Relaxed structures: TaMoN

In TaMoN, every Mo atom was replaced by Al, Ti, Cr or Nb. Each began in the structure of TaMoN, and the atoms and the lattice relaxed within its symmetry.

TaMoN (P4/nmm), relaxed in LDA (VASP):
{"group": "P4/nmm", "origin": 2, "cell": {"a": 3.054, "c": 7.707}, "sites": [["Mo", "2c", 0.25, 0.25, 0.4034], ["N", "2c", 0.25, 0.25, 0.1253], ["Ta", "2c", 0.25, 0.25, 0.8362]]}

TaMoN (P4/nmm), relaxed in r2SCAN-L (VASP):
{"group": "P4/nmm", "origin": 2, "cell": {"a": 3.087, "c": 7.85}, "sites": [["Mo", "2c", 0.25, 0.25, 0.4028], ["N", "2c", 0.25, 0.25, 0.1225], ["Ta", "2c", 0.25, 0.25, 0.8334]]}

TaAlN (P4/nmm), unstable to distortion according to a learned potential, relaxed in LDA (VASP):
{"group": "P4/nmm", "origin": 2, "cell": {"a": 2.922, "c": 8.958}, "sites": [["Al", "2c", 0.25, 0.25, 0.3832], ["N", "2c", 0.25, 0.25, 0.0948], ["Ta", "2c", 0.25, 0.25, 0.8474]]}

TaAlN (P4/nmm), unstable to distortion according to a learned potential, relaxed in r2SCAN-L (VASP):
{"group": "P4/nmm", "origin": 2, "cell": {"a": 2.93, "c": 9.212}, "sites": [["Al", "2c", 0.25, 0.25, 0.3828], ["N", "2c", 0.25, 0.25, 0.0928], ["Ta", "2c", 0.25, 0.25, 0.8468]]}

TaAlN (P4/nmm), unstable to distortion according to a learned potential, relaxed in TPSS (VASP):
{"group": "P4/nmm", "origin": 2, "cell": {"a": 2.952, "c": 9.036}, "sites": [["Al", "2c", 0.25, 0.25, 0.3846], ["N", "2c", 0.25, 0.25, 0.095], ["Ta", "2c", 0.25, 0.25, 0.8453]]}

TaAlN (P4/nmm), unstable to distortion according to a learned potential, relaxed in HISS+SOC (our DFT code):
{"group": "P4/nmm", "origin": 2, "cell": {"a": 2.893, "c": 9.468}, "sites": [["Al", "2c", 0.25, 0.25, 0.374], ["N", "2c", 0.25, 0.25, 0.0879], ["Ta", "2c", 0.25, 0.25, 0.8526]]}

TaAlN (P4/nmm), unstable to distortion according to a learned potential, relaxed in HSE06 (our DFT code):
{"group": "P4/nmm", "origin": 2, "cell": {"a": 2.904, "c": 9.489}, "sites": [["Al", "2c", 0.25, 0.25, 0.3747], ["N", "2c", 0.25, 0.25, 0.0883], ["Ta", "2c", 0.25, 0.25, 0.8524]]}

TaTiN (P4/nmm), relaxed in LDA (VASP):
{"group": "P4/nmm", "origin": 2, "cell": {"a": 3.084, "c": 7.594}, "sites": [["N", "2c", 0.25, 0.25, 0.1327], ["Ta", "2c", 0.25, 0.25, 0.8442], ["Ti", "2c", 0.25, 0.25, 0.4077]]}

TaTiN (P4/nmm), relaxed in r2SCAN-L (VASP):
{"group": "P4/nmm", "origin": 2, "cell": {"a": 3.069, "c": 8.084}, "sites": [["N", "2c", 0.25, 0.25, 0.1193], ["Ta", "2c", 0.25, 0.25, 0.8363], ["Ti", "2c", 0.25, 0.25, 0.3999]]}

TaTiN (P4/nmm), relaxed in TPSS (VASP):
{"group": "P4/nmm", "origin": 2, "cell": {"a": 3.08, "c": 7.964}, "sites": [["N", "2c", 0.25, 0.25, 0.1218], ["Ta", "2c", 0.25, 0.25, 0.8362], ["Ti", "2c", 0.25, 0.25, 0.4022]]}

TaTiN (P4/nmm), relaxed in HISS+SOC (our DFT code):
{"group": "P4/nmm", "origin": 2, "cell": {"a": 3.025, "c": 8.162}, "sites": [["N", "2c", 0.25, 0.25, 0.1175], ["Ta", "2c", 0.25, 0.25, 0.839], ["Ti", "2c", 0.25, 0.25, 0.3973]]}

TaTiN (P4/nmm), relaxed in HSE06 (our DFT code):
{"group": "P4/nmm", "origin": 2, "cell": {"a": 3.038, "c": 8.167}, "sites": [["N", "2c", 0.25, 0.25, 0.1182], ["Ta", "2c", 0.25, 0.25, 0.8394], ["Ti", "2c", 0.25, 0.25, 0.3976]]}

TaCrN (P4/nmm), relaxed in TPSS (VASP):
{"group": "P4/nmm", "origin": 2, "cell": {"a": 3.005, "c": 7.369}, "sites": [["Cr", "2c", 0.25, 0.25, 0.4154], ["N", "2c", 0.25, 0.25, 0.1329], ["Ta", "2c", 0.25, 0.25, 0.8189]]}

TaCrN (P4/nmm), relaxed in HISS+SOC (our DFT code):
{"group": "P4/nmm", "origin": 2, "cell": {"a": 2.967, "c": 7.357}, "sites": [["Cr", "2c", 0.25, 0.25, 0.4166], ["N", "2c", 0.25, 0.25, 0.1305], ["Ta", "2c", 0.25, 0.25, 0.8176]]}

TaNbN (P4/nmm), relaxed in LDA (VASP):
{"group": "P4/nmm", "origin": 2, "cell": {"a": 3.107, "c": 7.924}, "sites": [["N", "2c", 0.25, 0.25, 0.1197], ["Nb", "2c", 0.25, 0.25, 0.3983], ["Ta", "2c", 0.25, 0.25, 0.8442]]}

TaNbN (P4/nmm), relaxed in r2SCAN-L (VASP):
{"group": "P4/nmm", "origin": 2, "cell": {"a": 3.14, "c": 8.032}, "sites": [["N", "2c", 0.25, 0.25, 0.1175], ["Nb", "2c", 0.25, 0.25, 0.3987], ["Ta", "2c", 0.25, 0.25, 0.8387]]}

TaNbN (P4/nmm), relaxed in TPSS (VASP):
{"group": "P4/nmm", "origin": 2, "cell": {"a": 3.142, "c": 8.049}, "sites": [["N", "2c", 0.25, 0.25, 0.1177], ["Nb", "2c", 0.25, 0.25, 0.3982], ["Ta", "2c", 0.25, 0.25, 0.8406]]}

TaNbN (P4/nmm), relaxed in HISS+SOC (our DFT code):
{"group": "P4/nmm", "origin": 2, "cell": {"a": 3.119, "c": 7.957}, "sites": [["N", "2c", 0.25, 0.25, 0.1176], ["Nb", "2c", 0.25, 0.25, 0.3989], ["Ta", "2c", 0.25, 0.25, 0.8381]]}

TaNbN (P4/nmm), relaxed in HSE06 (our DFT code):
{"group": "P4/nmm", "origin": 2, "cell": {"a": 3.128, "c": 7.945}, "sites": [["N", "2c", 0.25, 0.25, 0.1192], ["Nb", "2c", 0.25, 0.25, 0.3996], ["Ta", "2c", 0.25, 0.25, 0.8395]]}

TaNbN (P4/nmm), relaxed in rev-vdW-DF2 (CP2K):
{"group": "P4/nmm", "origin": 2, "cell": {"a": 3.129, "c": 7.973}, "sites": [["N", "2c", 0.25, 0.25, 0.1188], ["Nb", "2c", 0.25, 0.25, 0.3989], ["Ta", "2c", 0.25, 0.25, 0.8426]]}
